Relaxed structures: YScN2

The Y and Sc atoms of YScN2 were arranged in different patterns on the sites that they share. All patterns used one cell of 12 atoms with 6 of these sites, and the atoms and the lattice relaxed.

YScN2 (C2), relaxed in LDA (SIESTA):
{"group": "C2", "cell": {"a": 5.69, "b": 9.852, "c": 5.686, "beta": 109.63}, "sites": [["N", "4c", 0.2424, 0.491, 0.255], ["N", "4c", 0.2431, 0.3383, 0.7448], ["N", "4c", 0.2437, 0.6723, 0.7448], ["Sc", "2a", 0, 0.3356, 0], ["Sc", "2b", 0, 0.4961, 0.5], ["Sc", "2b", 0, 0.832, 0.5], ["Y", "2a", 0, 0.6668, 0], ["Y", "2a", 0, 0.9999, 0], ["Y", "2b", 0, 0.1666, 0.5]]}
